Relaxed structures: In5GaTe2Se4

In a sheet of In5GaTe2Se4, a fraction x of the In atoms was replaced by Al. Every composition used one cell of 12 atoms with 5 of these sites, and the atoms and the in-plane lattice relaxed.

A sheet of In5GaTe2Se4, relaxed in LDA (SIESTA):
12
Lattice="4.0432 0 0 -2.0216 10.4803 0 0 0 18.5256" pbc="T T F"
Te 0 4.711 6.481
Te 2.022 1.071 6.637
Se 2.022 8.185 6.813
In 2.022 3.513 7.988
In 0 7.023 8.038
In 2.022 10.426 8.197
In 2.022 3.493 10.731
In 0 7.024 10.778
Ga 2.022 10.446 10.785
Se 2.022 1.056 11.853
Se 0 4.656 12.021
Se 2.022 8.273 11.992

A sheet of Al2In3GaTe2Se4, relaxed in PBEsol (VASP):
12
Lattice="3.9568 0 0 -1.9784 10.2741 0 0 0 18.4026" pbc="T T F"
Te 1.978 1.111 6.548
Te 0 4.619 6.569
Se 1.978 7.969 6.827
Al 1.978 3.406 7.784
In 1.978 10.222 8.144
In 0 6.92 8.225
In 1.978 3.453 10.461
Ga 1.978 10.252 10.746
Al 0 6.851 10.875
Se 1.978 1.08 11.811
Se 0 4.625 11.855
Se 1.978 7.997 11.867

A sheet of Al3In2GaTe2Se4, relaxed in PBEsol (VASP):
12
Lattice="3.9255 0 0 -1.9627 10.1711 0 0 0 18.3268" pbc="T T F"
Te 0 4.574 6.506
Te 1.963 1.046 6.685
Se 1.963 7.951 6.826
Al 1.963 3.423 7.809
Al 1.963 10.041 7.996
In 0 6.841 8.229
In 1.963 3.45 10.471
Ga 1.963 10.14 10.496
Al 0 6.781 10.883
Se 1.963 1.03 11.645
Se 1.963 7.962 11.803
Se 0 4.579 11.892

A sheet of Al3In2GaTe2Se4, relaxed in LDA (SIESTA):
12
Lattice="3.9178 0 0 -1.9589 10.1531 0 0 0 18.3268" pbc="T T F"
Te 0 4.56 6.524
Te 1.959 1.044 6.695
Se 1.959 7.941 6.825
Al 1.959 3.411 7.824
Al 1.959 10.032 8.006
In 0 6.826 8.225
In 1.959 3.439 10.465
Ga 1.959 10.124 10.491
Al 0 6.772 10.86
Se 1.959 1.032 11.65
Se 1.959 7.946 11.794
Se 0 4.571 11.88

A sheet of Al4InGaTe2Se4, relaxed in PBEsol (VASP):
12
Lattice="3.8885 0 0 -1.9443 10.0581 0 0 0 18.251" pbc="T T F"
Te 0 4.472 6.549
Te 1.944 1.09 6.665
Se 1.944 7.865 6.731
Al 1.944 9.932 7.918
Al 1.944 3.398 7.958
In 0 6.778 8.15
Ga 1.944 10.045 10.42
Al 1.944 3.36 10.534
Al 0 6.716 10.789
Se 1.944 1.112 11.572
Se 0 4.425 11.702
Se 1.944 7.869 11.781

A sheet of Al5GaTe2Se4, relaxed in PBEsol (VASP):
12
Lattice="3.8473 0 0 -1.9237 9.9513 0 0 0 18.1753" pbc="T T F"
Te 0 4.479 6.549
Te 1.924 1.066 6.596
Se 1.924 7.721 6.842
Al 1.924 9.866 7.946
Al 1.924 3.351 7.954
Al 0 6.689 7.99
Ga 0 0 10.434
Al 1.924 3.315 10.526
Al 0 6.647 10.56
Se 1.924 1.1 11.602
Se 0 4.415 11.64
Se 1.924 7.751 11.656

A sheet of Al5GaTe2Se4, relaxed in LDA (SIESTA):
12
Lattice="3.8419 0 0 -1.9209 9.939 0 0 0 18.1753" pbc="T T F"
Te 1.921 1.064 6.608
Te 0 4.472 6.56
Se 1.921 7.713 6.845
Al 1.921 3.346 7.958
Al 0 6.676 7.995
Al 1.921 9.859 7.952
Ga 0 0 10.427
Al 1.921 3.312 10.515
Al 0 6.638 10.55
Se 1.921 1.101 11.6
Se 0 4.41 11.634
Se 1.921 7.74 11.651
